Crystal record: TaSn5Ge6 (P31m)

This crystal was built from SiGe (P63mc) by replacing 83.3% of the Si by Sn in an ordered pattern, then replacing Si by Ta.

Method
The DFT code relaxed the cell in PBE, with the DFT code's soft PAW datasets, plane waves to 420 eV, Gaussian smearing of 0.1 eV. A copy was also relaxed with the machine-learned potential PET-MAD-S 1.6 and r2SCAN.

Computing times, on virtual CPUs of a shared Intel Xeon (Granite Rapids) server
Method | k-points | One run
PBE | 5×5×5 | 3.9 min on 1 CPU
r2SCAN | 5×5×5 | 93 s on 1 CPU
PET-MAD-S 1.6 | n/a | under 1 s on 1 CPU
One run is the wall time to compute the 12-atom cell from scratch, at fixed geometry with those k-points, plus any analysis of its bands, orbitals and charges, which differs between methods.

The density of states is a broadened average over interpolated bands, and can be 20% or more from the value at the Fermi level itself. The orbitals' densities at the program's own Fermi level add up to more than the PBE density of states. Two such values in three are over 10% too low, and some by half.

Structure
The crystal is trigonal (P31m). Its primitive cell in extended XYZ format, in Å:
12
Lattice="7.5426 0 0 -3.7713 -6.5321 0 0 0 -7.1921" pbc="T T T"
Ta 2.514 0 -0.944
Sn 2.514 -4.355 -0.886
Sn -1.257 -2.177 -0.886
Sn -2.51 -4.363 -4.504
Sn 1.262 -2.169 -4.504
Sn 5.019 0 -4.504
Ge 2.514 0 -3.5
Ge 2.514 -4.355 -3.59
Ge -1.257 -2.177 -3.59
Ge -2.443 -4.477 -0.02
Ge 1.328 -2.055 -0.02
Ge 4.887 0 -0.02

Properties
Property | PBE | PET-MAD-S 1.6 | r2SCAN
Formation energy (eV/atom) | 0.235 | 0.230 | 0.241
Volume per atom (Å³) | 29.53 | 28.44 | 28.40
Bulk modulus (GPa) | 48 | 58 | 58
Density of states within 0.4 eV of E_F (states/eV per atom) | 0.30 | n/a | 0.28
Shear modulus (GPa) | 21 | 23 | 26
Debye temperature from elasticity (K) | 206 | 214 | 228
Highest phonon at Γ (cm⁻¹) | 238 | 253 | 250

It has no band gap in PBE. The tight-binding model GFN1-xTB has no result, as it failed a test of convergence.

Stability
At 0 K, PBE finds no imaginary vibration at the zone centre. In PBE it is unstable against its elements.